Relaxed structures: InN

The amount of Ni in InN was varied, by putting it in place of one In atom in cells of 54, 32 and 16 atoms. In each cell the atoms and the lattice relaxed.

InN (F-43m), relaxed in BEEF-vdW (VASP):
{"group": "F-43m", "cell": {"a": 5.075}, "sites": [["In", "4a", 0, 0, 0], ["N", "4d", 0.25, 0.25, 0.75]]}

InN (F-43m), relaxed in HISS (our DFT code):
{"group": "F-43m", "cell": {"a": 4.943}, "sites": [["In", "4a", 0, 0, 0], ["N", "4d", 0.25, 0.25, 0.75]]}

Ni substituting for In in InN (F-43m), 3.7% Ni, spin-polarized, relaxed in r2SCAN (our DFT code):
{"group": "F-43m", "cell": {"a": 14.939}, "sites": [["In", "16e", 0.1666, 0.1666, 0.6666], ["In", "16e", 0.1667, 0.1667, 0.3333], ["In", "24f", 0, 0, 0.3334], ["In", "48h", 0.0002, 0.1648, 0.1648], ["N", "4c", 0.25, 0.25, 0.25], ["N", "16e", 0.0766, 0.0766, 0.9234], ["N", "16e", 0.0833, 0.0833, 0.5833], ["N", "24g", 0.0826, 0.25, 0.75], ["N", "48h", 0.0833, 0.0833, 0.25], ["Ni", "4a", 0, 0, 0]]}

Ni substituting for In in InN (F-43m), 3.7% Ni, spin-polarized, relaxed in PBEsol (our DFT code):
{"group": "F-43m", "cell": {"a": 14.899}, "sites": [["In", "16e", 0.1666, 0.1666, 0.6666], ["In", "16e", 0.1667, 0.1667, 0.3333], ["In", "24f", 0, 0, 0.3334], ["In", "48h", 0.0002, 0.1648, 0.1648], ["N", "4c", 0.25, 0.25, 0.25], ["N", "16e", 0.076, 0.076, 0.924], ["N", "16e", 0.0833, 0.0833, 0.5833], ["N", "24g", 0.0826, 0.25, 0.75], ["N", "48h", 0.0833, 0.0833, 0.2499], ["Ni", "4a", 0, 0, 0]]}

Ni substituting for In in InN (F-43m), 3.7% Ni, spin-polarized, relaxed in BEEF-vdW (VASP):
{"group": "F-43m", "cell": {"a": 15.167}, "sites": [["In", "16e", 0.1665, 0.1665, 0.6665], ["In", "16e", 0.1667, 0.1667, 0.3333], ["In", "24f", 0, 0, 0.3334], ["In", "48h", 0.0003, 0.1649, 0.1649], ["N", "4c", 0.25, 0.25, 0.25], ["N", "16e", 0.0768, 0.0768, 0.9232], ["N", "16e", 0.0833, 0.0833, 0.5833], ["N", "24g", 0.0827, 0.25, 0.75], ["N", "48h", 0.0833, 0.25, 0.0833], ["Ni", "4a", 0, 0, 0]]}

Ni substituting for In in InN (F-43m), 3.7% Ni, spin-polarized, relaxed in HSE06 (our DFT code):
{"group": "F-43m", "cell": {"a": 14.89}, "sites": [["In", "16e", 0.1666, 0.1666, 0.6666], ["In", "16e", 0.1667, 0.1667, 0.3333], ["In", "24f", 0, 0, 0.3333], ["In", "48h", 0.0001, 0.1649, 0.1649], ["N", "4c", 0.25, 0.25, 0.25], ["N", "16e", 0.0771, 0.0771, 0.9229], ["N", "16e", 0.0833, 0.0833, 0.5833], ["N", "24g", 0.0826, 0.25, 0.75], ["N", "48h", 0.0833, 0.0833, 0.25], ["Ni", "4a", 0, 0, 0]]}

Ni substituting for In in InN (F-43m), 3.7% Ni, spin-polarized, relaxed in HISS (our DFT code):
{"group": "F-43m", "cell": {"a": 14.781}, "sites": [["In", "16e", 0.1666, 0.1666, 0.6666], ["In", "16e", 0.1667, 0.1667, 0.3333], ["In", "24f", 0, 0, 0.3333], ["In", "48h", 0.0002, 0.1649, 0.1649], ["N", "4c", 0.25, 0.25, 0.25], ["N", "16e", 0.0774, 0.0774, 0.9226], ["N", "16e", 0.0833, 0.0833, 0.5833], ["N", "24g", 0.0826, 0.25, 0.75], ["N", "48h", 0.0833, 0.0833, 0.25], ["Ni", "4a", 0, 0, 0]]}

Ni substituting for In in InN (F-43m), 6.25% Ni, spin-polarized, relaxed in r2SCAN (our DFT code):
{"group": "I-43m", "cell": {"a": 9.928}, "sites": [["In", "6b", 0, 0, 0.5], ["In", "24g", 0.0003, 0.2469, 0.2469], ["N", "8c", 0.1146, 0.1146, 0.8854], ["N", "24g", 0.1242, 0.3734, 0.6266], ["Ni", "2a", 0, 0, 0]]}

Ni substituting for In in InN (F-43m), 6.25% Ni, spin-polarized, relaxed in PBEsol (our DFT code):
{"group": "I-43m", "cell": {"a": 9.901}, "sites": [["In", "6b", 0, 0, 0.5], ["In", "24g", 0.0001, 0.2468, 0.2468], ["N", "8c", 0.1138, 0.1138, 0.8862], ["N", "24g", 0.1243, 0.3735, 0.6265], ["Ni", "2a", 0, 0, 0]]}

Ni substituting for In in InN (F-43m), 6.25% Ni, spin-polarized, relaxed in BEEF-vdW (VASP):
{"group": "I-43m", "cell": {"a": 10.081}, "sites": [["In", "6b", 0, 0, 0.5], ["In", "24g", 0.0005, 0.247, 0.247], ["N", "8c", 0.1149, 0.1149, 0.8851], ["N", "24g", 0.1242, 0.3735, 0.6265], ["Ni", "2a", 0, 0, 0]]}

Ni substituting for In in InN (F-43m), 6.25% Ni, spin-polarized, relaxed in HSE06 (our DFT code):
{"group": "I-43m", "cell": {"a": 9.896}, "sites": [["In", "6b", 0, 0, 0.5], ["In", "24g", 0.0004, 0.2471, 0.2471], ["N", "8c", 0.1153, 0.1153, 0.8847], ["N", "24g", 0.1241, 0.3735, 0.6265], ["Ni", "2a", 0, 0, 0]]}

Ni substituting for In in InN (F-43m), 6.25% Ni, spin-polarized, relaxed in HISS (our DFT code):
{"group": "I-43m", "cell": {"a": 9.825}, "sites": [["In", "6b", 0, 0, 0.5], ["In", "24g", 0.0005, 0.2471, 0.2471], ["N", "8c", 0.1156, 0.1156, 0.8844], ["N", "24g", 0.1241, 0.3735, 0.6265], ["Ni", "2a", 0, 0, 0]]}

Ni substituting for In in InN (F-43m), 12.5% Ni, spin-polarized, relaxed in r2SCAN (our DFT code):
{"group": "F-43m", "cell": {"a": 9.867}, "sites": [["In", "4b", 0, 0, 0.5], ["In", "24g", 0.0002, 0.25, 0.25], ["N", "16e", 0.1171, 0.1171, 0.8829], ["N", "16e", 0.125, 0.125, 0.375], ["Ni", "4a", 0, 0, 0]]}

Ni substituting for In in InN (F-43m), 12.5% Ni, spin-polarized, relaxed in PBEsol (our DFT code) (doubtful):
{"group": "F-43m", "cell": {"a": 9.824}, "sites": [["In", "4b", 0, 0, 0.5], ["In", "24g", 0.0008, 0.25, 0.75], ["N", "16e", 0.113, 0.113, 0.887], ["N", "16e", 0.1252, 0.1252, 0.3748], ["Ni", "4a", 0, 0, 0]]}

Ni substituting for In in InN (F-43m), 12.5% Ni, spin-polarized, relaxed in LDA (GPAW) (doubtful):
{"group": "F-43m", "cell": {"a": 9.714}, "sites": [["In", "4b", 0, 0, 0.5], ["In", "24g", 0.0009, 0.25, 0.75], ["N", "16e", 0.1132, 0.1132, 0.8868], ["N", "16e", 0.1252, 0.1252, 0.3748], ["Ni", "4a", 0, 0, 0]]}

Ni substituting for In in InN (F-43m), 12.5% Ni, spin-polarized, relaxed in BEEF-vdW (VASP):
{"group": "F-43m", "cell": {"a": 10.021}, "sites": [["In", "4b", 0, 0, 0.5], ["In", "24g", 0.0003, 0.25, 0.25], ["N", "16e", 0.1172, 0.1172, 0.8828], ["N", "16e", 0.125, 0.125, 0.375], ["Ni", "4a", 0, 0, 0]]}

Ni substituting for In in InN (F-43m), 12.5% Ni, spin-polarized, relaxed in r2SCAN+rVV10 (VASP):
{"group": "F-43m", "cell": {"a": 9.851}, "sites": [["In", "4b", 0, 0, 0.5], ["In", "24g", 0.0002, 0.25, 0.25], ["N", "16e", 0.117, 0.117, 0.883], ["N", "16e", 0.125, 0.125, 0.375], ["Ni", "4a", 0, 0, 0]]}

Ni substituting for In in InN (F-43m), 12.5% Ni, spin-polarized, relaxed in HSE06 (our DFT code):
{"group": "F-43m", "cell": {"a": 9.837}, "sites": [["In", "4b", 0, 0, 0.5], ["In", "24g", 0.0003, 0.25, 0.25], ["N", "16e", 0.1175, 0.1175, 0.8825], ["N", "16e", 0.125, 0.125, 0.375], ["Ni", "4a", 0, 0, 0]]}

Ni substituting for In in InN (F-43m), 12.5% Ni, spin-polarized, relaxed in HISS (our DFT code):
{"group": "F-43m", "cell": {"a": 9.768}, "sites": [["In", "4b", 0, 0, 0.5], ["In", "24g", 0.0004, 0.25, 0.25], ["N", "16e", 0.1177, 0.1177, 0.8823], ["N", "16e", 0.125, 0.125, 0.375], ["Ni", "4a", 0, 0, 0]]}
